Relaxed structures: Si3N4

The outermost plane of N on both faces of a (0001) film of Si3N4 was replaced by P, As or Sb. The film has 35 atoms in its cell. They relaxed, at the in-plane lattice that an earlier step gave it.

A (0001) film of Si3N4, about 7 Å thick, relaxed in PBEsol (VASP):
35
Lattice="7.6478 0 0 -3.8239 6.6232 0 0 0 18.8379" pbc="T T F"
N 3.824 2.208 6.232
N 0.973 2.216 6.472
N -2.391 4.672 6.472
N 1.418 6.358 6.472
Si 5.256 1.326 6.715
Si 2.344 1.408 6.715
Si 3.872 3.889 6.715
Si 0.175 2.691 7.891
N 0 4.415 7.93
Si -1.581 5.127 7.891
Si 1.406 5.429 7.891
N 2.503 0.251 7.959
N 6.179 2.042 7.959
N 2.79 4.33 7.959
Si 2.376 1.202 9.419
Si 5.419 1.457 9.419
N 0.921 2.151 9.419
N 3.824 2.208 9.419
Si 3.676 3.964 9.419
N -2.422 4.75 9.419
N 1.501 6.346 9.419
N 2.503 0.251 10.879
N 6.179 2.042 10.879
Si 0.175 2.691 10.947
N 2.79 4.33 10.879
N 0 4.415 10.908
Si -1.581 5.127 10.947
Si 1.406 5.429 10.947
Si 5.256 1.326 12.123
Si 2.344 1.408 12.123
Si 3.872 3.889 12.123
N 0.973 2.216 12.366
N -2.391 4.672 12.366
N 1.418 6.358 12.366
N 3.824 2.208 12.606

A (0001) film of Si3N4, about 7 Å thick, with P for the outermost N, relaxed in PBEsol (VASP):
35
Lattice="7.6478 0 0 -3.8239 6.6232 0 0 0 19.4218" pbc="T T F"
P 3.824 2.208 5.666
N 0.837 2.108 6.768
N -2.417 4.844 6.768
N 1.58 6.294 6.768
Si 2.202 1.248 6.901
Si 5.466 1.283 6.901
Si 3.804 4.092 6.901
Si 0.146 2.688 8.202
N 0 4.415 8.201
Si -1.569 5.153 8.202
Si 1.424 5.406 8.202
N 2.515 0.269 8.27
N 6.157 2.044 8.27
N 2.799 4.31 8.27
Si 2.384 1.236 9.711
Si 5.386 1.447 9.711
N 0.924 2.173 9.711
N 3.824 2.208 9.711
Si 3.702 3.941 9.711
N -2.404 4.736 9.711
N 1.48 6.337 9.711
N 2.515 0.269 11.152
N 6.157 2.044 11.152
Si 0.146 2.688 11.22
N 2.799 4.31 11.152
N 0 4.415 11.221
Si -1.569 5.153 11.22
Si 1.424 5.406 11.22
Si 2.202 1.248 12.521
Si 5.466 1.283 12.521
Si 3.804 4.092 12.521
N 0.837 2.108 12.654
N -2.417 4.844 12.654
N 1.58 6.294 12.654
P 3.824 2.208 13.756

A (0001) film of Si3N4, about 7 Å thick, with As for the outermost N, relaxed in PBEsol (VASP):
35
Lattice="7.6478 0 0 -3.8239 6.6232 0 0 0 19.4218" pbc="T T F"
As 3.824 2.208 5.585
Si 1.78 0.667 6.777
Si 6.18 1.208 6.777
N 0.346 1.667 6.779
Si 3.512 4.748 6.777
N -2.554 5.49 6.779
N 2.207 6.09 6.779
N 0 4.415 8.075
Si 0.088 2.662 8.239
Si -1.562 5.216 8.239
Si 1.474 5.368 8.239
N 2.514 0.302 8.32
N 6.13 2.026 8.32
N 2.828 4.295 8.32
Si 2.423 1.278 9.711
Si 5.33 1.459 9.711
N 0.966 2.242 9.711
N 3.824 2.208 9.711
Si 3.719 3.886 9.711
N -2.366 4.665 9.711
N 1.399 6.339 9.711
N 2.514 0.302 11.102
N 6.13 2.026 11.102
N 2.828 4.295 11.102
Si 0.088 2.662 11.183
Si -1.562 5.216 11.183
Si 1.474 5.368 11.183
N 0 4.415 11.347
Si 1.78 0.667 12.645
Si 6.18 1.208 12.645
N 0.346 1.667 12.642
Si 3.512 4.748 12.645
N -2.554 5.49 12.642
N 2.207 6.09 12.642
As 3.824 2.208 13.837

A (0001) film of Si3N4, about 7 Å thick, with Sb for the outermost N, relaxed in PBEsol (VASP):
35
Lattice="7.6478 0 0 -3.8239 6.6232 0 0 0 19.4218" pbc="T T F"
Sb 3.824 2.208 5.423
Si 1.768 0.642 6.771
Si 6.208 1.21 6.771
N 0.354 1.666 6.786
Si 3.496 4.771 6.771
N -2.559 5.484 6.786
N 2.204 6.097 6.786
N 0 4.415 8.075
Si 0.09 2.662 8.242
Si -1.563 5.215 8.242
Si 1.474 5.37 8.242
N 2.516 0.301 8.317
N 6.129 2.028 8.317
N 2.827 4.294 8.317
Si 2.424 1.275 9.711
Si 5.332 1.462 9.711
N 0.968 2.241 9.711
N 3.824 2.208 9.711
Si 3.716 3.886 9.711
N -2.367 4.664 9.711
N 1.399 6.341 9.711
N 2.516 0.301 11.105
N 6.129 2.028 11.105
N 2.827 4.294 11.105
Si 0.09 2.662 11.18
Si -1.563 5.215 11.18
Si 1.474 5.37 11.18
N 0 4.415 11.347
N 0.354 1.666 12.636
N -2.559 5.484 12.636
N 2.204 6.097 12.636
Si 1.768 0.642 12.651
Si 6.208 1.21 12.651
Si 3.496 4.771 12.651
Sb 3.824 2.208 13.999
